Computed properties of BaPdH6 (R-3m)

BaPdH6 was derived from SrNiH6 (R-3m) by replacing Ni by Pd, then replacing Sr by Ba.

The geometry is from HSE06 (our DFT code, 420 eV cutoff) under symmetry constraints. Single-point runs followed with RPA@r2SCAN (VASP). Values from r2SCAN (our DFT code) and PBEsol+SOC (our DFT code) follow a separate relaxation.

Computing times, on virtual CPUs of a shared AMD EPYC server
Method | k-points | One run
HSE06 (our DFT code) | 6×6×6 | 24 s on 2 CPUs
r2SCAN (our DFT code) | 6×6×6 | 29 s on 1 CPU
PBEsol+SOC (our DFT code) | 6×6×6 | 21 s on 1 CPU
revTPSS (VASP) | 6×6×6 | not given
HLE17 (VASP) | 6×6×6 | not given
DD-r2SCANH (VASP) | 4×4×4 | not given
RPA@r2SCAN (VASP) | n/a | not given
HSE06+BSE (VASP) | 7×7×7 | not given
One run is the wall time to compute the 8-atom cell from scratch, at fixed geometry with those k-points, plus any analysis of its bands, orbitals and charges, which differs between methods. One run of DD-r2SCANH (VASP) leaves out the run for its permittivity. The time of a method with +BSE in its name includes its semilocal bands and screening, but not the run whose gap it borrows. The RPA's time for a cell covers about twenty starts of its program, on the primitive cell and several k-meshes, which count as one run.

The RPA's numerical error is about 5 meV per atom in a crystal with a clear gap and 15 in one without, or at times three times that, so it doesn't resolve smaller differences.

Property | Method and value
Band gap (eV) | HSE06 gives 3.13, r2SCAN gives 2.58, PBEsol+SOC gives 1.87
Formation energy (eV/atom) | HSE06 gives −0.335, r2SCAN gives −0.339, PBEsol+SOC gives −0.345, RPA@r2SCAN gives −0.260
Volume per atom (Å³) | HSE06 gives 11.96, r2SCAN gives 11.92, PBEsol+SOC gives 11.29
Bulk modulus (GPa) | PBEsol+SOC gives 33
Harmonic-mean electron mass (m_e) | r2SCAN gives 0.401, PBEsol+SOC gives 0.363
Harmonic-mean hole mass (m_e) | r2SCAN gives 0.53, PBEsol+SOC gives 0.46
Shear modulus (GPa) | PBEsol+SOC gives 19
Debye temperature from elasticity (K) | PBEsol+SOC gives 302

In HSE06 the gap is indirect. Excitons were added by the Bethe-Salpeter equation (HSE06+BSE, in VASP), on r2SCAN bands moved rigidly to the gap of HSE06. The equation's k-mesh and limited bands can put its refractive index 5% off, or 10% near the absorption edge. HSE06's gap is often 1 to 3 eV too narrow in a wide-gap crystal, and about 1 eV in a thin film, which puts the excitons too low by as much, and an index up to 15% too high. In HSE06+BSE, the mean refractive index at 589 nm is 2.57.

At 0 K, HSE06 finds no imaginary vibration at the zone centre.

The crystal is trigonal (R-3m). Its primitive cell in POSCAR format:
BaPdH6
1.0
4.2437 1.4732 2.5516
4.2437 -2.9463 0
4.2437 1.4732 -2.5516
H Pd Ba
6 1 1
Direct
0.5808 0.1257 0.5808
0.4192 0.8743 0.4192
0.5808 0.5808 0.1257
0.4192 0.4192 0.8743
0.1257 0.5808 0.5808
0.8743 0.4192 0.4192
0.5 0.5 0.5
0 0 0